Relaxed structures: NbIr3

The outermost plane of Ir on both faces of a (111) film of NbIr3 was replaced by Co, Ni or Rh. The film has 16 atoms in its cell. They relaxed, at the in-plane lattice that an earlier step gave it.

A (111) film of NbIr3, about 9 Å thick, relaxed in PBE (Quantum ESPRESSO):
16
Lattice="5.5443 0 0 -2.7722 4.8015 0 0 0 19.7917" pbc="T T F"
Ir 0 1.626 6.556
Nb 2.772 1.601 6.591
Ir -1.364 3.989 6.556
Ir 1.364 3.989 6.556
Nb 0 3.201 8.659
Ir 1.393 0.804 8.776
Ir 4.151 0.804 8.776
Ir 2.772 3.193 8.776
Ir 2.772 0.008 11.016
Ir 1.393 2.397 11.016
Ir 4.151 2.397 11.016
Nb 0 0 11.132
Ir 0 1.575 13.236
Nb 2.772 1.601 13.2
Ir -1.408 4.014 13.236
Ir 1.408 4.014 13.236

A (111) film of NbIr3, about 9 Å thick, with Co for the outermost Ir, spin-polarized, relaxed in PBE (Quantum ESPRESSO) (doubtful):
16
Lattice="5.5443 0 0 -2.7722 4.8015 0 0 0 19.6802" pbc="T T F"
Co 0 1.619 6.603
Nb 2.772 1.601 6.634
Co -1.37 3.992 6.603
Co 1.37 3.992 6.603
Nb 0 3.201 8.572
Ir 1.385 0.8 8.683
Ir 4.159 0.8 8.683
Ir 2.772 3.202 8.683
Ir -1.385 2.401 10.998
Ir 1.385 2.401 10.998
Ir 0 4.801 10.998
Nb 0 0 11.108
Nb 2.772 1.601 13.046
Co 0 1.582 13.077
Co -1.402 4.011 13.077
Co 1.402 4.011 13.077

A (111) film of NbIr3, about 9 Å thick, with Ni for the outermost Ir, relaxed in PBE (Quantum ESPRESSO):
16
Lattice="5.5443 0 0 -2.7722 4.8015 0 0 0 19.6802" pbc="T T F"
Ni 0 1.696 6.61
Ni -1.303 3.953 6.61
Ni 1.303 3.953 6.61
Nb 2.772 1.601 6.661
Nb 0 3.201 8.588
Ir 1.372 0.792 8.692
Ir 4.172 0.792 8.692
Ir 2.772 3.217 8.692
Ir -1.372 2.409 10.988
Ir 1.372 2.409 10.988
Ir 0 4.785 10.988
Nb 0 0 11.092
Nb 2.772 1.601 13.019
Ni 0 1.505 13.07
Ni -1.469 4.049 13.07
Ni 1.469 4.049 13.07

A (111) film of NbIr3, about 9 Å thick, with Rh for the outermost Ir, relaxed in PBE (Quantum ESPRESSO):
16
Lattice="5.5443 0 0 -2.7722 4.8015 0 0 0 19.6802" pbc="T T F"
Rh 0 1.616 6.504
Rh -1.373 3.994 6.504
Rh 1.373 3.994 6.504
Nb 2.772 1.601 6.596
Nb 0 3.201 8.579
Ir 1.386 0.8 8.725
Ir 4.158 0.8 8.725
Ir 2.772 3.201 8.725
Ir 2.772 0 10.955
Ir -1.386 2.401 10.955
Ir 1.386 2.401 10.955
Nb 0 0 11.101
Nb 2.772 1.601 13.085
Rh 0 1.585 13.176
Rh -1.399 4.009 13.176
Rh 1.399 4.009 13.176
